Relaxed structures: Ti2Sn

In Ti2Sn, one Ti atom in 24 (11-fold site) was replaced by Si or Lu. All runs used one cell of 36 atoms, in which the atoms and the lattice relaxed.

Si substituting for Ti (11-fold site) in Ti2Sn (P63/mmc), 1 in 24, relaxed in r2SCAN:
{"group": "P-62m", "cell": {"a": 8.18, "c": 11.272}, "sites": [["Si", "1b", 0, 0, 0.5], ["Sn", "2e", 0, 0, 0.2505], ["Sn", "3f", 0, 0.6663, 0], ["Sn", "3g", 0, 0.6626, 0.5], ["Sn", "4h", "1/3", "2/3", 0.251], ["Ti", "1a", 0, 0, 0], ["Ti", "2c", "1/3", "2/3", 0], ["Ti", "2d", "1/3", "2/3", 0.5], ["Ti", "6i", 0, 0.3194, 0.3749], ["Ti", "6i", 0, 0.331, 0.126], ["Ti", "6i", 0, 0.6637, 0.248]]}

Si substituting for Ti (11-fold site) in Ti2Sn (P63/mmc), 1 in 24, relaxed in PBEsol:
{"group": "P-62m", "cell": {"a": 8.119, "c": 11.161}, "sites": [["Si", "1a", 0, 0, 0], ["Sn", "2e", 0, 0, 0.2493], ["Sn", "3f", 0, 0.3371, 0], ["Sn", "3g", 0, 0.3336, 0.5], ["Sn", "4h", "1/3", "2/3", 0.2491], ["Ti", "1b", 0, 0, 0.5], ["Ti", "2c", "1/3", "2/3", 0], ["Ti", "2d", "1/3", "2/3", 0.5], ["Ti", "6i", 0, 0.3363, 0.2521], ["Ti", "6i", 0, 0.6689, 0.3741], ["Ti", "6i", 0, 0.6791, 0.1254]]}

Si substituting for Ti (11-fold site) in Ti2Sn (P63/mmc), 1 in 24, relaxed in HSE06:
{"group": "P-62m", "cell": {"a": 8.145, "c": 11.232}, "sites": [["Si", "1a", 0, 0, 0], ["Sn", "2e", 0, 0, 0.2496], ["Sn", "3f", 0, 0.3389, 0], ["Sn", "3g", 0, 0.334, 0.5], ["Sn", "4h", "1/3", "2/3", 0.2489], ["Ti", "1b", 0, 0, 0.5], ["Ti", "2c", "1/3", "2/3", 0], ["Ti", "2d", "1/3", "2/3", 0.5], ["Ti", "6i", 0, 0.3357, 0.2517], ["Ti", "6i", 0, 0.6691, 0.3734], ["Ti", "6i", 0, 0.6812, 0.1246]]}

Si substituting for Ti (11-fold site) in Ti2Sn (P63/mmc), 1 in 24, relaxed in HISS:
{"group": "P-62m", "cell": {"a": 8.107, "c": 11.213}, "sites": [["Si", "1b", 0, 0, 0.5], ["Sn", "2e", 0, 0, 0.2497], ["Sn", "3f", 0, 0.666, 0], ["Sn", "3g", 0, 0.6607, 0.5], ["Sn", "4h", "1/3", "2/3", 0.2513], ["Ti", "1a", 0, 0, 0], ["Ti", "2c", "1/3", "2/3", 0], ["Ti", "2d", "1/3", "2/3", 0.5], ["Ti", "6i", 0, 0.3181, 0.376], ["Ti", "6i", 0, 0.3314, 0.1271], ["Ti", "6i", 0, 0.6643, 0.2485]]}

Lu substituting for Ti (11-fold site) in Ti2Sn (P63/mmc), 1 in 24, relaxed in r2SCAN:
{"group": "P-62m", "cell": {"a": 8.235, "c": 11.304}, "sites": [["Lu", "1b", 0, 0, 0.5], ["Sn", "2e", 0, 0, 0.2437], ["Sn", "3f", 0, 0.667, 0], ["Sn", "3g", 0, 0.6577, 0.5], ["Sn", "4h", "1/3", "2/3", 0.2496], ["Ti", "1a", 0, 0, 0], ["Ti", "2c", "1/3", "2/3", 0], ["Ti", "2d", "1/3", "2/3", 0.5], ["Ti", "6i", 0, 0.335, 0.1233], ["Ti", "6i", 0, 0.3382, 0.3711], ["Ti", "6i", 0, 0.6662, 0.2498]]}

Lu substituting for Ti (11-fold site) in Ti2Sn (P63/mmc), 1 in 24, relaxed in PBEsol:
{"group": "P-62m", "cell": {"a": 8.171, "c": 11.19}, "sites": [["Lu", "1b", 0, 0, 0.5], ["Sn", "2e", 0, 0, 0.2437], ["Sn", "3f", 0, 0.6669, 0], ["Sn", "3g", 0, 0.6576, 0.5], ["Sn", "4h", "1/3", "2/3", 0.2496], ["Ti", "1a", 0, 0, 0], ["Ti", "2c", "1/3", "2/3", 0], ["Ti", "2d", "1/3", "2/3", 0.5], ["Ti", "6i", 0, 0.3348, 0.1235], ["Ti", "6i", 0, 0.3379, 0.3712], ["Ti", "6i", 0, 0.6663, 0.2497]]}

Lu substituting for Ti (11-fold site) in Ti2Sn (P63/mmc), 1 in 24, relaxed in HSE06:
{"group": "P-62m", "cell": {"a": 8.195, "c": 11.285}, "sites": [["Lu", "1a", 0, 0, 0], ["Sn", "2e", 0, 0, 0.2567], ["Sn", "3f", 0, 0.3428, 0], ["Sn", "3g", 0, 0.3329, 0.5], ["Sn", "4h", "1/3", "2/3", 0.2503], ["Ti", "1b", 0, 0, 0.5], ["Ti", "2c", "1/3", "2/3", 0], ["Ti", "2d", "1/3", "2/3", 0.5], ["Ti", "6i", 0, 0.3341, 0.2504], ["Ti", "6i", 0, 0.6611, 0.1295], ["Ti", "6i", 0, 0.6645, 0.3774]]}
